Relaxed structures: SiGe

In SiGe, every Ge atom was replaced by C or Sn. Each began in the structure of SiGe, and the atoms and the lattice relaxed within its symmetry.

SiC (P3m1), unstable to distortion according to a learned potential, relaxed in PBEsol (VASP):
{"group": "P3m1", "cell": {"a": 2.751, "c": 19.331}, "sites": [["C", "1a", 0, 0, 0.6026], ["C", "1b", "1/3", "2/3", 0.165], ["C", "1b", "1/3", "2/3", 0.2437], ["C", "1b", "1/3", "2/3", 0.6268], ["C", "1c", "2/3", "1/3", 0.2697], ["C", "1c", "2/3", "1/3", 0.7646], ["Si", "1a", 0, 0, 0.1213], ["Si", "1a", 0, 0, 0.5], ["Si", "1a", 0, 0, 0.9983], ["Si", "1b", "1/3", "2/3", 0.7261], ["Si", "1c", "2/3", "1/3", 0.3706], ["Si", "1c", "2/3", "1/3", 0.8613]]}

SiSn (P3m1), relaxed in PBEsol (VASP):
{"group": "P3m1", "cell": {"a": 4.199, "c": 21.022}, "sites": [["Si", "1a", 0, 0, 0.0666], ["Si", "1a", 0, 0, 0.4536], ["Si", "1a", 0, 0, 0.9548], ["Si", "1b", "1/3", "2/3", 0.7589], ["Si", "1c", "2/3", "1/3", 0.4247], ["Si", "1c", "2/3", "1/3", 0.9252], ["Sn", "1a", 0, 0, 0.5767], ["Sn", "1b", "1/3", "2/3", 0.1081], ["Sn", "1b", "1/3", "2/3", 0.2419], ["Sn", "1b", "1/3", "2/3", 0.6366], ["Sn", "1c", "2/3", "1/3", 0.3017], ["Sn", "1c", "2/3", "1/3", 0.8012]]}
